Tetragonal GaAlS2 from first principles

This crystal was modelled from GaAlSe2 (I4/mcm) by replacing Se by S.

Structure relaxed by r2SCAN in the program VASP. Also run on that structure: the hybrid HSE06 (VASP). Relaxed separately: PBEsol (Quantum ESPRESSO).

Computing times, on virtual CPUs of a shared Intel Xeon server
Method | k-points | One run
r2SCAN (VASP) | 7×7×7 | not given
r2SCAN (GPAW) | 7×7×7 | 3 min on 2 CPUs
PBEsol (Quantum ESPRESSO) | 7×7×7 | not given
LAK (VASP) | 7×7×7 | not given
HSE06 (VASP) | 4×4×4 | not given
MN12-SX (VASP) | 4×4×4 | not given
One run is the wall time to compute the 8-atom cell from scratch, at fixed geometry with those k-points, plus any analysis of its bands, orbitals and charges, which differs between methods.

A machine-learned potential finds that this structure, once disturbed, distorts and gains at least 24 meV per atom. The formation energy's elemental references include the S8 molecule.

The crystal is tetragonal (I4/mcm). Its primitive cell in extended XYZ format, in Å:
8
Lattice="3.7782 3.7782 2.9505 -3.7782 -3.7782 2.9505 3.7782 -3.7782 -2.9505" pbc="T T T"
Al 0 -3.778 1.475
Al 3.778 0 1.475
Ga 0 0 4.426
Ga 0 0 1.475
S 1.212 -4.99 0
S 2.566 1.212 2.951
S 1.212 -2.566 2.951
S 2.566 -1.212 0

Al has 4 S at 2.26 Å.

At 0 K, the machine-learned potential MACE-MPA-0 finds it unstable, with imaginary vibration at the zone centre (down to 94i cm⁻¹).

Property | r2SCAN | HSE06 | PBEsol
Band gap (eV) | 0.36 | 0.72 | 0.04
Formation energy (eV/atom) | −0.833 | n/a | −0.744
Volume per atom (Å³) | 21.06 | n/a | 19.83
Harmonic-mean electron mass (m_e) | 0.280 | n/a | n/a
Harmonic-mean hole mass (m_e) | 0.46 | n/a | n/a

In r2SCAN the gap is indirect; the valence edge is mainly S p and Ga s; the conduction edge is mainly Ga p. The hybrid MN12-SX in the program VASP disagrees on the band gap, giving 1.22 eV. LAK in the program VASP disagrees on the volume per atom, giving 22.74 Å³.